Relaxed structures: VOF

Sheets with different numbers of (001) layers were taken from layered VOF, stacked as in the bulk. Indices refer to the conventional cell of the ordered crystal (Pmmn). Each sheet stands free in vacuum, and its atoms and in-plane lattice relaxed.

VOF (Pmmn), spin-polarized, relaxed in PBE+D3(BJ) (GPAW) (doubtful):
{"group": "Pmmn", "origin": 2, "cell": {"a": 3.118, "b": 3.828, "c": 5.605}, "sites": [["F", "2b", 0.25, 0.75, 0.8792], ["O", "2b", 0.25, 0.75, 0.4162], ["V", "2a", 0.25, 0.25, 0.3392]]}

A sheet of VOF (Pmmn), 1 layer, spin-polarized, relaxed in PBE+D3(BJ) (GPAW):
6
Lattice="3.0821 0 0 0 3.8311 0 0 0 17.3702" pbc="T T F"
F 0.77 2.873 6.532
V 2.311 2.873 7.774
O 2.311 0.958 8.199
O 0.77 2.873 9.171
V 0.77 0.958 9.596
F 2.311 0.958 10.838

A sheet of VOF (Pmmn), 2 layers, spin-polarized, relaxed in PBE+D3(BJ) (GPAW) (doubtful):
12
Lattice="3.0946 0 0 0 3.8271 0 0 0 23.0481" pbc="T T F"
F 0.773 2.87 6.486
V 2.321 2.87 7.725
O 2.321 0.957 8.154
O 0.773 2.87 9.111
V 0.773 0.957 9.546
F 2.321 0.957 10.779
F 0.773 2.87 12.269
V 2.321 2.87 13.502
O 2.321 0.957 13.937
O 0.773 2.87 14.894
V 0.773 0.957 15.323
F 2.321 0.957 16.562
